Sc2CuIn (P4/mmm)

This crystal was derived from Sc2AuIn (P4/mmm) by replacing Au by Cu.

How was it computed?
The geometry is from r2SCAN (our DFT code, 500 eV cutoff) under symmetry constraints. Values from the hybrid HSE06 (our DFT code) follow a separate relaxation.

Computing times, on virtual CPUs of a shared AMD EPYC server
Method | k-points | One run
r2SCAN (our DFT code) | 10×10×5 | 31 s on 1 CPU
r2SCAN (VASP) | 10×10×5 | not given
r2SCAN+SOC (our DFT code) | 10×10×5 | 42 s on 1 CPU
HSE06 (our DFT code) | 8×8×4 | 48 s on 2 CPUs
One run is the wall time to compute the 4-atom cell from scratch, at fixed geometry with those k-points, plus any analysis of its bands, orbitals and charges, which differs between methods.

The plasma energy is the unscreened one, from the bands' slopes on the Fermi surface, which was sampled on a fine grid of its own, and not on the k-mesh. It is not the plasmon's energy, which is shifted by transitions between bands. Among metals that have been measured, Drude fits to optical data mostly come within 10% of such values for simple and noble metals. They are up to about 40% lower for transition metals and their compounds, and lower still for strongly correlated ones. The mean over directions is a root mean square. The product ρλ of resistivity and mean free path follows from the Fermi surface alone, which was sampled on a fine grid of its own, and not on the k-mesh. It assumes one mean free path λ for all electrons, and gives neither ρ nor λ by itself. The smaller it is, the less resistivity a thin film's or wire's surfaces add. As a guide to real films it is rough: among metals that have been measured, fits to resistivity against thickness match it for some, and are larger for most, at times tenfold. The mean over directions is a harmonic one. HSE06 tends to make a metal's bands too wide and its moments too large, so a GGA is often nearer to measurement.

What does the calculation predict?
Property | r2SCAN | HSE06
Formation energy (eV/atom) | −0.431 | −0.424
Volume per atom (Å³) | 19.67 | 19.92
Drude plasma energy (mean over directions), in eV | 4.04 | n/a
Resistivity times mean free path, ρλ (mean over directions), in 10⁻¹⁶ Ω m² | 13.8 | n/a

It has no band gap in r2SCAN, and the states at the Fermi level are mainly Sc d. It has none in HSE06 either.

What is known of its stability?
At 0 K, PBEsol in our DFT code finds an imaginary vibration in a supercell of 128 atoms, which may only come from too few k-points, though SG4 in the program VASP finds no imaginary vibration at the zone centre.

Where are the atoms?
The crystal is tetragonal (P4/mmm). Its primitive cell in fractional coordinates:
a, b, c = 3.331, 3.331, 7.091 Å; α, β, γ = 90°, 90°, 90°
Sc 0 0 0.2175
Sc 0 0 0.7825
In 0.5 0.5 0.5
Cu 0.5 0.5 0